Relaxed structures from a DFT study of S on F's site in MgF2 (P42/mnm)

They can include metastable forms and reference structures, such as a clean host or a free molecule. Learned potentials proposed many of the starting structures, and made any amorphous part.

A periodic cell (51 F, 26 Mg and 1 S atoms, charge +2, net moment 1 μB), relaxed in DD-RSH-CAM:
78
Lattice="9.2388 0 -3.0447 0 4.6194 -9.1341 4.6194 9.2388 0" pbc="T T T"
F 10.031 8.016 -10.803
Mg 6.838 6.956 -10.673
F 8.345 10.068 -10.663
Mg 11.477 11.449 -10.67
F 10.156 12.924 -10.708
F 8.112 5.412 -10.608
F 3.498 7.864 -9.312
Mg 4.656 9.442 -9.255
Mg 4.691 4.454 -9.184
F 7.829 7.81 -9.16
F 10.598 10.558 -9.156
F 12.433 12.329 -9.166
F 7.884 12.379 -9.165
Mg 9.147 4.538 -9.103
F 6.035 10.731 -9.149
F 5.811 6.162 -9.027
Mg 9.109 9.312 -9.024
F 10.407 6.013 -8.938
S 1.456 6.595 -8.073
F 0.875 3.784 -7.651
F 3.762 5.245 -7.661
F 5.593 3.647 -7.631
F 8.206 5.399 -7.599
Mg 7.05 6.913 -7.625
Mg 11.528 6.925 -7.642
Mg 4.074 7.06 -7.648
F 5.475 8.358 -7.643
F 10.113 8.372 -7.629
F 3.691 10.091 -7.645
F 8.252 10.145 -7.551
Mg 11.556 11.494 -7.592
Mg 6.92 11.61 -7.616
F 12.947 10.15 -7.548
F 5.799 6.174 -6.264
F 3.227 3.174 -6.095
F 7.852 3.152 -6.063
Mg 4.661 4.473 -6.083
Mg 9.23 4.563 -6.131
F 10.596 5.999 -6.114
F 3.39 7.842 -6.064
F 7.817 7.824 -6.113
Mg 9.234 9.242 -6.064
F 10.614 10.643 -6.073
F 5.987 10.716 -6.129
Mg 4.62 9.395 -6.015
F 3.723 5.521 -4.657
F 8.226 5.521 -4.685
Mg 2.3 2.298 -4.598
Mg 6.912 2.284 -4.564
F 0.868 3.654 -4.575
F 5.602 3.761 -4.575
Mg 11.463 6.892 -4.623
Mg 6.883 7.005 -4.598
F 10.116 8.325 -4.564
F 8.292 10.117 -4.564
F 10.167 3.699 -4.525
F 5.562 8.44 -4.55
F 12.929 10.12 -4.494
F 3.291 3.266 -3.174
Mg 9.062 4.705 -3.183
Mg 4.646 4.701 -3.12
F 10.563 5.933 -3.061
F 6.016 6.107 -3.079
F 12.366 7.681 -3.062
F 3.197 7.826 -3.055
F 7.842 7.82 -3.051
Mg 9.211 9.239 -3.061
F 5.954 1.434 -3.036
F 1.439 1.456 -2.997
F 7.834 3.187 -3.048
Mg 13.601 9.091 -3.002
Mg 4.621 9.252 -2.992
Mg 2.485 2.459 -1.687
F 5.586 3.844 -1.582
F 3.684 5.555 -1.612
F 3.671 0.885 -1.471
Mg 6.926 6.971 -1.55
F 5.522 8.41 -1.428

A periodic cell (51 F, 26 Mg and 1 S atoms, charge +1), relaxed in DD-RSH-CAM:
78
Lattice="9.2388 0 -3.0447 0 4.6194 -9.1341 4.6194 9.2388 0" pbc="T T T"
F 10.064 7.656 -11.254
Mg 6.871 6.942 -10.657
F 8.402 10.039 -10.651
F 10.131 12.906 -10.656
F 8.153 5.432 -10.602
Mg 11.482 11.449 -10.613
Mg 9.236 4.631 -9.154
Mg 4.712 4.585 -9.142
F 6.011 6.066 -9.12
F 7.849 7.846 -9.15
F 3.362 7.894 -9.079
Mg 4.683 9.308 -9.117
F 10.611 10.536 -9.123
F 6.079 10.672 -9.135
F 12.423 12.393 -9.135
F 7.856 12.472 -9.126
S 1.216 6.231 -9.027
Mg 9.086 9.332 -8.976
F 8.328 5.532 -7.657
F 5.582 3.657 -7.616
F 3.925 5.461 -7.576
Mg 6.935 6.935 -7.604
Mg 11.557 6.96 -7.566
F 5.544 8.361 -7.574
F 10.099 8.361 -7.608
F 3.727 10.134 -7.579
F 12.986 10.161 -7.566
Mg 11.576 11.513 -7.596
Mg 6.909 11.625 -7.593
F 5.405 12.896 -7.629
F 8.274 10.196 -7.515
Mg 2.81 6.916 -7.44
Mg 9.211 4.624 -6.162
F 7.844 3.189 -6.071
F 3.224 3.263 -6.1
Mg 4.723 4.559 -6.058
F 6.05 6.04 -6.08
F 10.609 6.035 -6.132
F 1.514 6.09 -6.09
F 7.828 7.857 -6.095
F 10.611 10.645 -6.098
F 6.038 10.7 -6.087
F 3.282 7.942 -5.973
Mg 9.232 9.239 -6.037
Mg 4.69 9.32 -6.039
F 10.197 3.847 -4.666
Mg 2.326 2.341 -4.598
Mg 6.888 2.273 -4.579
F 0.905 3.74 -4.612
F 3.782 5.577 -4.595
F 8.292 5.556 -4.641
Mg 11.463 6.833 -4.583
Mg 6.924 6.981 -4.574
F 12.78 10.018 -4.58
F 5.573 3.731 -4.543
F 10.11 8.294 -4.544
F 5.561 8.389 -4.519
F 8.338 10.152 -4.544
F 3.303 3.304 -3.169
Mg 9.117 4.643 -3.187
F 7.784 3.206 -3.085
Mg 4.676 4.704 -3.062
F 5.997 1.4 -3.035
F 1.46 1.478 -3.047
F 10.584 5.894 -3.002
F 6.067 6.074 -3.017
F 12.297 7.652 -3.036
F 3.218 7.803 -2.999
F 7.841 7.838 -3.013
Mg 13.498 9.04 -3.009
Mg 9.233 9.237 -3.031
Mg 4.635 9.271 -3
Mg 2.51 2.522 -1.662
F 3.756 0.946 -1.505
F 5.539 3.765 -1.528
F 3.708 5.508 -1.524
Mg 6.94 6.979 -1.506
F 5.504 8.402 -1.418

A periodic cell (51 F, 26 Mg and 1 S atoms, net moment 1 μB), relaxed in DD-RSH-CAM:
78
Lattice="9.2388 0 -3.0447 0 4.6194 -9.1341 4.6194 9.2388 0" pbc="T T T"
F 8.164 5.383 -10.622
Mg 6.91 6.907 -10.649
F 10.195 8.417 -10.6
F 8.318 10.137 -10.64
Mg 11.462 11.468 -10.597
F 10.11 12.934 -10.633
Mg 9.23 4.622 -9.143
Mg 4.63 4.658 -9.121
S 1.332 5.95 -9.128
F 6.011 6.057 -9.112
F 10.673 6.06 -9.065
F 7.836 7.816 -9.14
F 3.319 7.938 -9.128
Mg 9.212 9.233 -9.108
Mg 4.671 9.286 -9.121
F 6.051 10.649 -9.131
F 10.609 10.628 -9.075
F 12.41 12.415 -9.111
F 7.8 12.514 -9.129
F 5.524 3.729 -7.604
F 8.315 5.513 -7.615
F 3.811 5.609 -7.561
Mg 6.93 6.936 -7.6
Mg 11.545 6.934 -7.562
F 10.125 8.338 -7.591
F 5.542 8.362 -7.579
F 3.71 10.13 -7.572
F 8.316 10.148 -7.606
F 12.973 10.163 -7.574
Mg 11.544 11.548 -7.587
Mg 6.926 11.565 -7.613
F 5.383 12.794 -7.577
Mg 2.479 7.107 -7.468
F 7.838 3.192 -6.063
F 3.212 3.251 -6.119
Mg 4.648 4.636 -6.077
Mg 9.211 4.611 -6.104
F 6.051 6.04 -6.071
F 10.61 6.005 -6.103
F 7.837 7.841 -6.085
Mg 9.232 9.246 -6.084
F 6.061 10.644 -6.09
F 10.613 10.66 -6.09
F 3.269 7.904 -5.96
Mg 4.667 9.287 -6.041
Mg 2.32 2.33 -4.611
Mg 6.914 2.284 -4.565
F 0.892 3.718 -4.582
F 5.56 3.733 -4.571
F 10.199 3.797 -4.608
F 8.326 5.515 -4.562
F 3.754 5.558 -4.565
Mg 11.464 6.845 -4.581
Mg 6.947 6.947 -4.56
F 10.11 8.309 -4.563
F 12.79 10.004 -4.584
F 8.349 10.157 -4.572
F 5.55 8.356 -4.533
F 3.281 3.286 -3.162
F 1.451 1.45 -3.102
Mg 4.676 4.671 -3.063
F 6.069 6.024 -3.052
F 6.014 1.405 -3.048
F 7.87 3.163 -3.037
Mg 9.225 4.598 -3.038
F 10.574 5.975 -3.026
F 12.284 7.659 -3.025
F 3.176 7.802 -3.015
F 7.827 7.856 -3.022
Mg 13.564 8.951 -3.036
Mg 4.627 9.245 -3.013
Mg 9.242 9.236 -3.045
Mg 2.482 2.487 -1.654
F 3.811 0.984 -1.554
F 5.548 3.737 -1.538
F 3.716 5.511 -1.536
Mg 6.93 6.937 -1.522
F 5.391 8.173 -1.54

A periodic cell (51 F, 26 Mg and 1 S atoms, charge -1), relaxed in DD-RSH-CAM:
78
Lattice="9.2388 0 -3.0447 0 4.6194 -9.1341 4.6194 9.2388 0" pbc="T T T"
Mg 6.909 6.904 -10.647
F 8.324 10.103 -10.635
Mg 11.478 11.472 -10.608
F 10.124 12.944 -10.632
F 8.052 5.31 -10.549
F 10.353 8.597 -10.444
Mg 9.23 4.628 -9.162
Mg 4.599 4.654 -9.121
F 5.965 6.086 -9.096
S 0.934 6.372 -9.135
F 7.861 7.807 -9.134
F 3.386 7.878 -9.115
Mg 4.664 9.271 -9.118
Mg 9.222 9.284 -9.089
F 6.038 10.652 -9.128
F 12.464 12.379 -9.097
F 7.838 12.451 -9.124
F 10.656 6.054 -9.047
F 10.575 10.73 -9.04
F 5.547 3.765 -7.599
F 3.753 5.546 -7.563
F 8.292 5.501 -7.626
Mg 6.929 6.935 -7.605
Mg 11.563 6.947 -7.587
F 5.586 8.384 -7.574
F 10.162 8.389 -7.582
F 3.717 10.118 -7.569
F 8.29 10.131 -7.58
F 12.95 10.119 -7.586
Mg 6.917 11.566 -7.611
Mg 11.558 11.563 -7.578
F 5.435 12.848 -7.59
Mg 2.417 7.043 -7.521
F 3.219 3.221 -6.112
F 7.87 3.182 -6.059
Mg 4.631 4.631 -6.079
Mg 9.231 4.655 -6.127
F 6.034 6.046 -6.073
F 10.576 6.109 -6.142
F 7.864 7.807 -6.083
Mg 9.246 9.239 -6.074
F 6.037 10.656 -6.085
F 10.585 10.695 -6.098
F 3.316 7.828 -5.998
Mg 4.663 9.257 -6.046
F 10.368 3.979 -4.768
F 12.682 9.918 -4.667
Mg 2.319 2.324 -4.594
Mg 6.921 2.278 -4.556
F 0.913 3.74 -4.599
F 5.537 3.724 -4.597
F 3.731 5.513 -4.554
F 8.336 5.474 -4.569
Mg 11.485 6.842 -4.575
Mg 6.971 6.901 -4.554
F 10.131 8.319 -4.555
F 8.335 10.125 -4.574
F 5.572 8.342 -4.542
F 1.431 1.423 -3.131
F 3.312 3.204 -3.133
Mg 4.674 4.625 -3.053
F 6.049 6.017 -3.051
F 5.983 1.407 -3.044
F 7.672 3.282 -3.036
Mg 9.356 4.386 -3.04
F 10.591 5.974 -3.028
F 12.363 7.665 -3.028
F 3.234 7.756 -3.036
F 7.846 7.821 -3.032
Mg 13.647 9.029 -3.048
Mg 4.633 9.23 -3.01
Mg 9.24 9.224 -3.038
Mg 2.424 2.418 -1.602
F 3.76 0.923 -1.549
F 5.543 3.738 -1.509
F 3.716 5.495 -1.537
Mg 6.954 6.905 -1.524
F 5.456 8.212 -1.536

A periodic cell (51 F, 26 Mg and 1 S atoms, charge +5), relaxed in HSE06:
78
Lattice="9.2388 0 -3.0447 0 4.6194 -9.1341 4.6194 9.2388 0" pbc="T T T"
F 8.237 10.135 -10.774
F 10.179 12.972 -10.817
F 8.316 5.456 -10.681
Mg 6.868 6.863 -10.687
Mg 11.451 11.574 -10.726
F 10.251 8.393 -10.442
Mg 4.715 4.556 -9.341
Mg 9.125 4.469 -9.172
F 7.812 7.73 -9.156
Mg 11.552 9.175 -9.158
Mg 8.786 9.318 -9.183
F 12.41 12.308 -9.174
F 7.957 12.457 -9.228
F 5.927 6.013 -9.141
Mg 4.756 9.364 -9.144
F 6.075 10.739 -9.128
F 10.463 10.692 -9.135
F 2.877 7.357 -8.927
F 12.84 9.825 -7.908
F 10.437 8.288 -7.832
F 5.47 3.841 -7.662
F 1.008 3.911 -7.721
F 3.179 5.438 -7.735
F 8.323 5.442 -7.671
S 2.115 6.574 -7.674
F 5.543 8.335 -7.67
Mg 7.042 11.717 -7.695
Mg 6.939 6.834 -7.64
F 8.3 10.145 -7.568
Mg 11.443 11.688 -7.579
F 3.546 9.89 -7.468
F 3.103 7.386 -6.708
F 3.323 3.344 -6.176
F 7.842 7.833 -6.17
F 10.663 10.609 -6.168
F 6.047 10.923 -6.221
F 7.852 3.128 -6.125
Mg 9.202 4.511 -6.11
F 1.525 5.963 -6.15
F 5.959 6.047 -6.137
Mg 9.256 9.225 -6.09
Mg 5.178 9.323 -6.092
F 10.565 5.896 -5.968
Mg 4.832 4.514 -5.941
Mg 2.405 2.433 -4.693
F 8.309 10.182 -4.658
F 0.968 3.791 -4.638
F 8.275 5.423 -4.633
F 3.759 5.512 -4.611
Mg 6.973 6.873 -4.596
F 5.548 8.263 -4.591
F 10.166 8.293 -4.622
F 12.994 10.109 -4.591
Mg 6.971 2.234 -4.549
F 10.142 3.542 -4.523
F 5.649 3.679 -4.464
Mg 11.477 6.822 -4.506
Mg 2.297 6.669 -4.298
F 5.94 10.651 -3.296
Mg 9.197 9.254 -3.164
F 6.009 1.352 -3.076
F 3.256 3.261 -3.146
Mg 9.154 4.593 -3.12
F 7.847 7.848 -3.126
Mg 13.655 9.086 -3.088
Mg 4.626 9.152 -3.068
F 7.912 3.11 -2.991
Mg 4.689 4.616 -2.992
F 10.598 5.905 -2.99
F 5.968 6.08 -3.036
F 12.505 7.615 -3.038
F 3.24 7.719 -2.986
Mg 2.288 2.272 -1.868
F 3.61 0.903 -1.556
Mg 6.929 7.022 -1.606
F 5.498 3.676 -1.454
F 5.626 8.498 -1.47
F 3.638 5.388 -1.45

A periodic cell (51 F, 26 Mg and 1 S atoms, charge +4, net moment 1 μB), relaxed in HSE06:
78
Lattice="9.2388 0 -3.0447 0 4.6194 -9.1341 4.6194 9.2388 0" pbc="T T T"
F 8.373 5.524 -10.673
Mg 6.885 6.908 -10.657
F 8.39 10.113 -10.657
Mg 11.39 11.444 -10.659
F 10.108 12.919 -10.653
F 10.204 7.948 -10.627
Mg 9.107 4.434 -9.161
F 10.567 6.131 -9.243
F 7.823 7.891 -9.172
F 12.449 12.253 -9.174
Mg 4.675 4.619 -9.147
F 6.072 6.006 -9.088
Mg 4.717 9.323 -9.129
F 10.647 10.473 -9.117
F 6.102 10.633 -9.12
F 7.858 12.518 -9.119
F 2.754 7.544 -8.961
Mg 9.071 9.371 -8.982
F 5.562 3.601 -7.702
F 0.929 3.801 -7.665
F 8.415 5.494 -7.683
S 1.879 6.679 -7.725
Mg 7.115 6.899 -7.663
F 3.642 10.088 -7.709
F 10.013 8.312 -7.578
Mg 11.53 11.458 -7.577
Mg 6.941 11.632 -7.631
F 5.317 8.162 -7.494
F 8.292 10.229 -7.49
F 12.96 10.153 -7.47
F 3.906 5.554 -7.439
Mg 11.455 7.055 -7.446
Mg 4.559 6.909 -6.172
F 5.983 10.712 -6.16
F 3.198 3.246 -6.098
F 7.788 3.218 -6.088
Mg 4.8 4.227 -6.082
Mg 9.249 4.531 -6.141
F 6.133 5.895 -6.118
F 10.671 5.923 -6.111
F 7.777 7.873 -6.113
Mg 4.481 9.597 -6.066
Mg 9.21 9.254 -6.01
F 10.62 10.635 -6.029
F 3.083 8.033 -5.937
F 3.819 5.715 -4.777
F 5.384 8.163 -4.786
F 8.35 5.549 -4.682
Mg 2.312 2.296 -4.639
F 10.105 3.59 -4.555
F 0.895 3.667 -4.637
F 10.088 8.245 -4.552
F 8.447 0.936 -4.488
Mg 6.984 2.258 -4.528
F 5.585 3.682 -4.456
Mg 11.461 6.816 -4.53
Mg 7.05 6.967 -4.537
F 8.32 10.164 -4.525
F 3.206 3.333 -3.184
Mg 9.075 4.668 -3.172
F 1.439 1.339 -3.118
F 6.059 1.344 -3.028
F 7.861 3.2 -2.987
Mg 4.656 4.667 -3.028
F 10.579 5.846 -3.028
F 6.056 6.052 -3.044
F 12.327 7.699 -3.015
F 7.817 7.888 -3.023
Mg 13.632 9.021 -3.046
Mg 4.647 9.198 -2.987
Mg 9.246 9.248 -3.03
F 3.228 7.814 -2.94
Mg 2.368 2.37 -1.784
F 3.687 0.988 -1.458
F 5.425 3.642 -1.459
F 3.675 5.442 -1.484
Mg 6.976 6.968 -1.506
F 5.552 8.355 -1.439

A periodic cell (51 F, 26 Mg and 1 S atoms, charge +5), relaxed in DD-RSH-CAM:
78
Lattice="9.2388 0 -3.0447 0 4.6194 -9.1341 4.6194 9.2388 0" pbc="T T T"
F 8.232 10.163 -10.765
F 10.142 12.971 -10.816
F 8.32 5.434 -10.686
Mg 6.882 6.861 -10.694
Mg 11.412 11.583 -10.723
F 10.207 8.525 -10.417
Mg 4.71 4.574 -9.362
Mg 9.1 4.446 -9.169
F 5.946 6.008 -9.153
F 7.787 7.737 -9.161
Mg 11.55 9.199 -9.166
Mg 8.795 9.297 -9.212
F 12.36 12.332 -9.166
F 7.926 12.506 -9.222
Mg 4.818 9.382 -9.15
F 10.505 10.726 -9.105
F 6.113 10.752 -9.124
F 2.786 7.244 -8.895
F 10.504 8.26 -7.861
F 0.954 3.856 -7.707
F 5.423 3.882 -7.657
F 3.084 5.409 -7.736
F 8.333 5.439 -7.675
F 5.552 8.346 -7.668
Mg 7.062 11.715 -7.691
S 2.079 6.525 -7.634
Mg 6.948 6.832 -7.642
F 8.344 10.137 -7.601
Mg 11.385 11.748 -7.572
F 3.56 9.88 -7.445
F 3.029 7.379 -6.757
F 3.325 3.347 -6.167
F 7.846 7.833 -6.179
F 10.656 10.639 -6.172
F 6.132 10.867 -6.22
F 7.817 3.157 -6.129
Mg 9.202 4.518 -6.113
F 1.564 5.915 -6.136
F 5.993 6.033 -6.131
Mg 5.188 9.321 -6.088
Mg 9.238 9.256 -6.081
F 10.594 5.882 -5.975
Mg 4.837 4.519 -5.914
F 3.64 9.737 -4.888
Mg 2.405 2.433 -4.697
F 0.926 3.746 -4.645
F 8.305 5.438 -4.633
F 3.782 5.518 -4.598
Mg 6.995 6.88 -4.596
F 5.592 8.271 -4.592
F 10.15 8.303 -4.639
F 12.999 10.092 -4.591
F 8.331 10.195 -4.645
Mg 6.984 2.233 -4.547
F 10.143 3.56 -4.541
F 5.642 3.672 -4.458
Mg 11.474 6.817 -4.508
Mg 2.321 6.671 -4.28
F 5.964 10.642 -3.28
F 3.245 3.273 -3.159
Mg 9.21 9.255 -3.172
F 6.03 1.353 -3.076
Mg 9.15 4.613 -3.112
F 7.845 7.857 -3.121
Mg 13.63 9.043 -3.092
Mg 4.641 9.131 -3.069
F 7.911 3.119 -2.996
Mg 4.704 4.618 -2.987
F 10.592 5.928 -3.003
F 6.004 6.068 -3.046
F 12.438 7.628 -3.03
F 3.246 7.7 -2.97
Mg 2.288 2.291 -1.889
F 3.627 0.934 -1.57
Mg 6.937 7.029 -1.61
F 5.513 3.687 -1.459
F 5.578 8.443 -1.475
F 3.688 5.405 -1.433

A periodic cell (51 F, 26 Mg and 1 S atoms, charge +4, net moment 1 μB), relaxed in DD-RSH-CAM:
78
Lattice="9.2388 0 -3.0447 0 4.6194 -9.1341 4.6194 9.2388 0" pbc="T T T"
F 8.363 5.486 -10.672
Mg 6.898 6.914 -10.654
F 8.395 10.089 -10.654
Mg 11.373 11.436 -10.655
F 10.1 12.929 -10.652
F 10.215 7.904 -10.63
F 10.575 6.163 -9.281
Mg 9.073 4.394 -9.164
F 7.836 7.876 -9.156
F 12.408 12.246 -9.168
Mg 4.697 4.616 -9.137
F 6.09 6.014 -9.098
Mg 4.742 9.373 -9.129
F 10.618 10.493 -9.116
F 6.12 10.665 -9.122
F 7.85 12.525 -9.112
F 2.667 7.483 -8.96
Mg 9.055 9.382 -8.968
F 5.566 3.598 -7.682
F 0.881 3.757 -7.658
F 8.412 5.466 -7.694
S 1.839 6.656 -7.74
Mg 7.127 6.877 -7.661
F 3.661 10.098 -7.699
F 10.024 8.348 -7.577
Mg 11.524 11.452 -7.569
Mg 6.941 11.635 -7.621
F 5.305 8.173 -7.481
F 8.273 10.217 -7.484
F 12.966 10.152 -7.484
F 3.996 5.545 -7.414
Mg 11.461 7.093 -7.442
Mg 9.251 4.535 -6.156
Mg 4.576 6.917 -6.159
F 5.983 10.721 -6.151
F 3.205 3.23 -6.101
F 7.803 3.195 -6.084
Mg 4.786 4.247 -6.086
F 6.15 5.928 -6.107
F 10.667 5.955 -6.124
F 7.801 7.847 -6.117
Mg 4.495 9.583 -6.064
Mg 9.207 9.257 -6.006
F 10.624 10.636 -6.029
F 3.115 8.027 -5.906
F 3.841 5.727 -4.784
F 5.396 8.161 -4.792
F 8.353 5.536 -4.69
Mg 2.316 2.299 -4.644
F 10.117 3.616 -4.579
F 0.891 3.668 -4.647
F 8.412 0.904 -4.478
Mg 6.97 2.258 -4.53
F 5.577 3.693 -4.473
Mg 11.452 6.816 -4.538
Mg 7.067 6.966 -4.542
F 10.089 8.268 -4.546
F 8.316 10.151 -4.524
F 3.219 3.319 -3.185
Mg 9.066 4.677 -3.185
F 1.431 1.356 -3.119
F 6.05 1.375 -3.017
F 7.866 3.192 -3
Mg 4.682 4.659 -3.022
F 10.567 5.855 -3.034
F 6.082 6.052 -3.044
F 12.299 7.678 -3.015
F 7.828 7.875 -3.024
Mg 13.604 8.989 -3.045
Mg 4.621 9.216 -2.98
Mg 9.252 9.254 -3.028
F 3.215 7.822 -2.936
Mg 2.368 2.371 -1.809
F 3.687 0.989 -1.458
F 3.698 5.451 -1.49
Mg 6.979 6.986 -1.511
F 5.459 3.684 -1.443
F 5.527 8.355 -1.448

A periodic cell (52 F and 26 Mg atoms), relaxed in DD-RSH-CAM:
78
Lattice="9.2388 0 -3.0447 0 4.6194 -9.1341 4.6194 9.2388 0" pbc="T T T"
Mg 9.245 4.648 -12.159
F 8.337 5.545 -10.638
Mg 6.934 6.955 -10.633
F 10.155 8.365 -10.631
F 8.335 10.166 -10.638
Mg 11.548 11.575 -10.632
F 10.148 12.986 -10.639
Mg 4.623 4.642 -9.115
Mg 9.245 4.649 -9.114
F 1.411 6.056 -9.112
F 6.027 6.053 -9.113
F 10.649 6.054 -9.118
F 3.212 7.858 -9.111
F 7.843 7.857 -9.114
Mg 4.624 9.261 -9.111
Mg 9.244 9.27 -9.116
F 6.024 10.674 -9.113
F 10.639 10.683 -9.111
F 7.837 12.474 -9.115
F 12.46 12.477 -9.113
F 0.908 3.74 -7.593
F 5.529 3.745 -7.591
F 3.718 5.547 -7.593
F 8.34 5.545 -7.59
Mg 2.314 6.957 -7.592
Mg 6.937 6.955 -7.594
Mg 11.557 6.951 -7.595
F 5.532 8.362 -7.59
F 10.149 8.364 -7.591
F 3.713 10.157 -7.585
F 8.34 10.163 -7.589
F 12.955 10.166 -7.589
Mg 6.935 11.572 -7.591
Mg 11.552 11.578 -7.591
F 3.218 3.235 -6.069
F 7.839 3.237 -6.069
Mg 4.622 4.645 -6.072
Mg 9.245 4.645 -6.069
F 6.032 6.053 -6.071
F 10.649 6.053 -6.071
F 3.235 7.837 -6.063
F 7.842 7.855 -6.07
Mg 4.625 9.256 -6.065
Mg 9.249 9.263 -6.07
F 6.027 10.67 -6.069
F 10.65 10.674 -6.068
F 8.338 0.926 -4.549
Mg 2.313 2.333 -4.548
Mg 6.934 2.335 -4.546
F 0.908 3.742 -4.546
F 5.528 3.745 -4.548
F 10.148 3.744 -4.545
F 3.72 5.541 -4.545
F 8.341 5.545 -4.545
Mg 6.936 6.953 -4.547
Mg 11.555 6.954 -4.548
F 5.534 8.362 -4.545
F 10.149 8.361 -4.545
F 8.339 10.165 -4.548
F 1.409 1.433 -3.024
F 6.028 1.437 -3.023
F 3.219 3.234 -3.024
F 7.839 3.238 -3.023
Mg 4.623 4.646 -3.024
Mg 9.245 4.646 -3.021
F 6.031 6.052 -3.025
F 10.649 6.055 -3.025
F 3.218 7.853 -3.026
F 7.839 7.856 -3.024
F 12.458 7.854 -3.022
Mg 4.623 9.262 -3.026
Mg 9.243 9.266 -3.026
F 3.719 0.929 -1.503
Mg 2.313 2.334 -1.502
F 5.527 3.742 -1.503
F 3.72 5.544 -1.499
Mg 6.932 6.955 -1.502
F 5.527 8.363 -1.502
